Relaxed structures: Sr3Ti2O7

Biaxial strain was applied to Sr3Ti2O7 in the (100) plane. Positive strain is tensile. The atoms and the rest of the lattice relaxed, so that the only stress is the imposed one.

Sr3Ti2O7 (I4/mmm), -0.75% biaxial strain in the (100) plane, relaxed in HSE06 (VASP):
{"group": "Immm", "cell": {"a": 3.866, "b": 3.913, "c": 20.166}, "sites": [["O", "2c", 0, 0, 0.5], ["O", "4i", 0, 0, 0.3065], ["O", "4j", 0, 0.5, 0.0962], ["O", "4j", 0, 0.5, 0.4038], ["Sr", "2a", 0, 0, 0], ["Sr", "4i", 0, 0, 0.1844], ["Ti", "4i", 0, 0, 0.4024]]}

Sr3Ti2O7 (I4/mmm), -0.75% biaxial strain in the (100) plane, relaxed in PBEsol (VASP):
{"group": "Immm", "cell": {"a": 3.861, "b": 3.908, "c": 20.102}, "sites": [["O", "2c", 0, 0, 0.5], ["O", "4i", 0, 0, 0.3056], ["O", "4j", 0, 0.5, 0.0962], ["O", "4j", 0, 0.5, 0.4038], ["Sr", "2a", 0, 0, 0], ["Sr", "4i", 0, 0, 0.1842], ["Ti", "4i", 0, 0, 0.4022]]}

Sr3Ti2O7 (I4/mmm), -0.75% biaxial strain in the (100) plane, relaxed in r2SCAN (VASP):
{"group": "Immm", "cell": {"a": 3.879, "b": 3.926, "c": 20.231}, "sites": [["O", "2d", 0, 0.5, 0], ["O", "4i", 0, 0, 0.0961], ["O", "4i", 0, 0, 0.4038], ["O", "4j", 0, 0.5, 0.194], ["Sr", "2b", 0, 0.5, 0.5], ["Sr", "4j", 0, 0.5, 0.3156], ["Ti", "4j", 0, 0.5, 0.0976]]}

Sr3Ti2O7 (I4/mmm), +0.75% biaxial strain in the (100) plane, relaxed in HSE06 (VASP):
{"group": "Immm", "cell": {"a": 3.878, "b": 3.925, "c": 20.471}, "sites": [["O", "2c", 0, 0, 0.5], ["O", "4i", 0, 0, 0.3075], ["O", "4j", 0, 0.5, 0.0961], ["O", "4j", 0, 0.5, 0.4039], ["Sr", "2a", 0, 0, 0], ["Sr", "4i", 0, 0, 0.1842], ["Ti", "4i", 0, 0, 0.4027]]}

Sr3Ti2O7 (I4/mmm), +0.75% biaxial strain in the (100) plane, relaxed in PBEsol (VASP):
{"group": "Immm", "cell": {"a": 3.874, "b": 3.919, "c": 20.406}, "sites": [["O", "2d", 0, 0.5, 0], ["O", "4i", 0, 0, 0.0961], ["O", "4i", 0, 0, 0.4038], ["O", "4j", 0, 0.5, 0.1935], ["Sr", "2b", 0, 0.5, 0.5], ["Sr", "4j", 0, 0.5, 0.3158], ["Ti", "4j", 0, 0.5, 0.0976]]}

Sr3Ti2O7 (I4/mmm), +0.75% biaxial strain in the (100) plane, relaxed in r2SCAN (VASP):
{"group": "Immm", "cell": {"a": 3.891, "b": 3.938, "c": 20.537}, "sites": [["O", "2d", 0, 0.5, 0], ["O", "4i", 0, 0, 0.096], ["O", "4i", 0, 0, 0.4039], ["O", "4j", 0, 0.5, 0.1931], ["Sr", "2b", 0, 0.5, 0.5], ["Sr", "4j", 0, 0.5, 0.3157], ["Ti", "4j", 0, 0.5, 0.0974]]}

Sr3Ti2O7 (I4/mmm), +1.5% biaxial strain in the (100) plane, relaxed in HSE06 (VASP):
{"group": "Immm", "cell": {"a": 3.862, "b": 3.954, "c": 20.623}, "sites": [["O", "2d", 0, 0.5, 0], ["O", "4i", 0, 0, 0.096], ["O", "4i", 0, 0, 0.404], ["O", "4j", 0, 0.5, 0.192], ["Sr", "2b", 0, 0.5, 0.5], ["Sr", "4j", 0, 0.5, 0.3159], ["Ti", "4j", 0, 0.5, 0.0972]]}

Sr3Ti2O7 (I4/mmm), +1.5% biaxial strain in the (100) plane, relaxed in PBEsol (VASP):
{"group": "Immm", "cell": {"a": 3.859, "b": 3.949, "c": 20.558}, "sites": [["O", "2c", 0, 0, 0.5], ["O", "4i", 0, 0, 0.307], ["O", "4j", 0, 0.5, 0.0961], ["O", "4j", 0, 0.5, 0.4039], ["Sr", "2a", 0, 0, 0], ["Sr", "4i", 0, 0, 0.1841], ["Ti", "4i", 0, 0, 0.4026]]}

Sr3Ti2O7 (I4/mmm), +1.5% biaxial strain in the (100) plane, relaxed in r2SCAN (VASP):
{"group": "Immm", "cell": {"a": 3.876, "b": 3.967, "c": 20.69}, "sites": [["O", "2c", 0, 0, 0.5], ["O", "4i", 0, 0, 0.3075], ["O", "4j", 0, 0.5, 0.096], ["O", "4j", 0, 0.5, 0.4041], ["Sr", "2a", 0, 0, 0], ["Sr", "4i", 0, 0, 0.1841], ["Ti", "4i", 0, 0, 0.4028]]}

Sr3Ti2O7 (I4/mmm), +1.5% biaxial strain in the (100) plane, other dimensions held, relaxed in HSE06 (VASP):
{"group": "Immm", "cell": {"a": 3.895, "b": 3.954, "c": 20.623}, "sites": [["O", "2d", 0, 0.5, 0], ["O", "4i", 0, 0, 0.096], ["O", "4i", 0, 0, 0.404], ["O", "4j", 0, 0.5, 0.1918], ["Sr", "2b", 0, 0.5, 0.5], ["Sr", "4j", 0, 0.5, 0.3162], ["Ti", "4j", 0, 0.5, 0.0972]]}

Sr3Ti2O7 (I4/mmm), +1.5% biaxial strain in the (100) plane, other dimensions held, relaxed in PBEsol (VASP):
{"group": "Immm", "cell": {"a": 3.89, "b": 3.949, "c": 20.558}, "sites": [["O", "2c", 0, 0, 0.5], ["O", "4i", 0, 0, 0.3071], ["O", "4j", 0, 0.5, 0.0961], ["O", "4j", 0, 0.5, 0.4039], ["Sr", "2a", 0, 0, 0], ["Sr", "4i", 0, 0, 0.1838], ["Ti", "4i", 0, 0, 0.4026]]}

Sr3Ti2O7 (I4/mmm), +1.5% biaxial strain in the (100) plane, other dimensions held, relaxed in r2SCAN (VASP):
{"group": "Immm", "cell": {"a": 3.908, "b": 3.967, "c": 20.69}, "sites": [["O", "2c", 0, 0, 0.5], ["O", "4i", 0, 0, 0.3076], ["O", "4j", 0, 0.5, 0.0959], ["O", "4j", 0, 0.5, 0.4041], ["Sr", "2a", 0, 0, 0], ["Sr", "4i", 0, 0, 0.1839], ["Ti", "4i", 0, 0, 0.4028]]}
